Crystal record: Sc2Ru3Cu3C2 (P-4m2)

Sc2Ru3Cu3C2 was modelled from Sc2Ru3Ni3C2 (P-4m2; itself made from ScCo3C by substitution) by replacing Ni by Cu.

VASP relaxed the cell in PBE, with PBE PAW potentials (C, Sc_sv, Cu, Ru_pv), a 520 eV cutoff, Gaussian smearing of 0.1 eV. A copy was also relaxed with the machine-learned potential PET-OMat-S.

Computing times, on virtual CPUs of a shared Intel Xeon (Granite Rapids) server
Method | k-points | One run
PBE (VASP) | 8×8×4 | not given
r2SCAN (our DFT code) | 8×8×4 | 2.9 min on 1 CPU
PET-OMat-S | n/a | under 1 s on 1 CPU
One run is the wall time to compute the 10-atom cell from scratch, at fixed geometry with those k-points, plus any analysis of its bands, orbitals and charges, which differs between methods.

The density of states is a broadened average over interpolated bands, and can be 20% or more from the value at the Fermi level itself. The formation energy's elemental references include diamond-cubic C.

data_Sc2Ru3Cu3C2
_symmetry_space_group_name_H-M 'P-4m2'
_symmetry_Int_Tables_number 115
_cell_length_a 4.047
_cell_length_b 4.047
_cell_length_c 8.037
_cell_angle_alpha 90
_cell_angle_beta 90
_cell_angle_gamma 90
loop_
_atom_site_label
_atom_site_fract_x
_atom_site_fract_y
_atom_site_fract_z
C1 0.5 0.5 0.2401
Sc1 0 0 0
Sc2 0 0 0.5
Cu1 0.5 0.5 0
Cu2 0 0.5 0.2637
Ru1 0.5 0 0.2488
Ru2 0.5 0.5 0.5

Property | Method and value
Formation energy (eV/atom) | PBE gives −0.082, PET-OMat-S gives −0.087
Volume per atom (Å³) | PBE gives 13.16, PET-OMat-S gives 13.09
Density of states at E_F (states/eV per atom) | PBE gives 0.34
Highest phonon at Γ (cm⁻¹) | PET-OMat-S gives 653

It has no band gap in PBE.

At 0 K, PBE in our DFT code finds no imaginary vibration at the zone centre, though PET-OMat-S finds it unstable against strain.